Relaxed structures: Sc2SnN

The outermost plane of Sc on both faces of a (11-20) film of Sc2SnN was replaced by Al, Y or Lu. The film has 24 atoms in its cell. They relaxed, at the in-plane lattice that an earlier step gave it.

A (11-20) film of Sc2SnN, about 10 Å thick (on the ordered crystal's own axes), relaxed in PBEsol:
24
Lattice="7.4307 0 0 -1.4328 5.467 0 0 0 21.1578" pbc="T T F"
Sn -0.716 2.733 6.448
Sc 2.179 1.357 6.564
Sc 3.819 4.11 6.564
N 3.715 0 6.743
Sn 0 0 7.982
N 2.999 2.733 8.035
Sc 4.633 1.224 8.17
Sc 1.365 4.243 8.17
Sn -0.716 2.733 9.714
N 3.715 0 9.788
Sc 2.099 1.516 9.783
Sc 3.899 3.95 9.783
Sn 0 0 11.444
Sc 4.616 1.217 11.375
N 2.999 2.733 11.37
Sc 1.382 4.25 11.375
Sc 2.082 1.51 12.988
Sc 3.916 3.957 12.988
N 3.715 0 13.122
Sn -0.716 2.733 13.176
N 2.999 2.733 14.414
Sc 4.535 1.377 14.594
Sc 1.463 4.09 14.594
Sn 0 0 14.71

A (11-20) film of Sc2SnN, about 10 Å thick (on the ordered crystal's own axes), with Al for the outermost Sc, relaxed in PBEsol:
24
Lattice="7.4307 0 0 -1.4328 5.467 0 0 0 21.2626" pbc="T T F"
Sn -0.716 2.733 6.566
Al 2.405 1.469 6.651
Al 3.592 3.998 6.651
N 3.715 0 6.818
Sn 0 0 7.839
Sc 4.666 1.194 8.219
N 2.999 2.733 8.214
Sc 1.332 4.273 8.219
Sn -0.716 2.733 9.749
N 3.715 0 9.833
Sc 2.078 1.53 9.815
Sc 3.92 3.937 9.815
Sc 4.636 1.203 11.448
N 2.999 2.733 11.43
Sc 1.362 4.263 11.448
Sn 0 0 11.514
N 3.715 0 13.048
Sc 2.048 1.539 13.044
Sc 3.95 3.928 13.044
Sn -0.716 2.733 13.423
N 2.999 2.733 14.445
Al 4.309 1.265 14.611
Al 1.689 4.202 14.611
Sn 0 0 14.697

A (11-20) film of Sc2SnN, about 10 Å thick (on the ordered crystal's own axes), with Y for the outermost Sc, relaxed in PBEsol:
24
Lattice="7.4307 0 0 -1.4328 5.467 0 0 0 21.2626" pbc="T T F"
Y 2.082 1.33 6.377
Y 3.916 4.137 6.377
Sn -0.716 2.733 6.495
N 3.715 0 6.814
N 2.999 2.733 8.07
Sn 0 0 8.151
Sc 4.604 1.243 8.215
Sc 1.394 4.224 8.215
N 3.715 0 9.828
Sc 2.098 1.523 9.839
Sn -0.716 2.733 9.755
Sc 3.9 3.944 9.839
Sc 4.616 1.21 11.424
N 2.999 2.733 11.435
Sc 1.382 4.257 11.424
Sn 0 0 11.508
Sc 2.11 1.491 13.047
Sc 3.888 3.976 13.047
Sn -0.716 2.733 13.112
N 3.715 0 13.193
N 2.999 2.733 14.449
Sn 0 0 14.768
Y 4.632 1.403 14.886
Y 1.366 4.063 14.886

A (11-20) film of Sc2SnN, about 10 Å thick (on the ordered crystal's own axes), with Lu for the outermost Sc, relaxed in PBEsol:
24
Lattice="7.4307 0 0 -1.4328 5.467 0 0 0 21.2626" pbc="T T F"
Lu 2.117 1.367 6.467
Sn -0.716 2.733 6.496
Lu 3.881 4.1 6.467
N 3.715 0 6.803
Sn 0 0 8.091
N 2.999 2.733 8.063
Sc 4.621 1.227 8.221
Sc 1.377 4.24 8.221
N 3.715 0 9.83
Sc 2.095 1.522 9.843
Sn -0.716 2.733 9.752
Sc 3.903 3.945 9.843
Sc 4.619 1.212 11.419
N 2.999 2.733 11.433
Sc 1.379 4.255 11.419
Sn 0 0 11.511
Sc 2.094 1.507 13.042
Sc 3.904 3.96 13.042
N 3.715 0 13.2
Sn -0.716 2.733 13.172
N 2.999 2.733 14.46
Sn 0 0 14.767
Lu 4.597 1.367 14.796
Lu 1.401 4.1 14.796
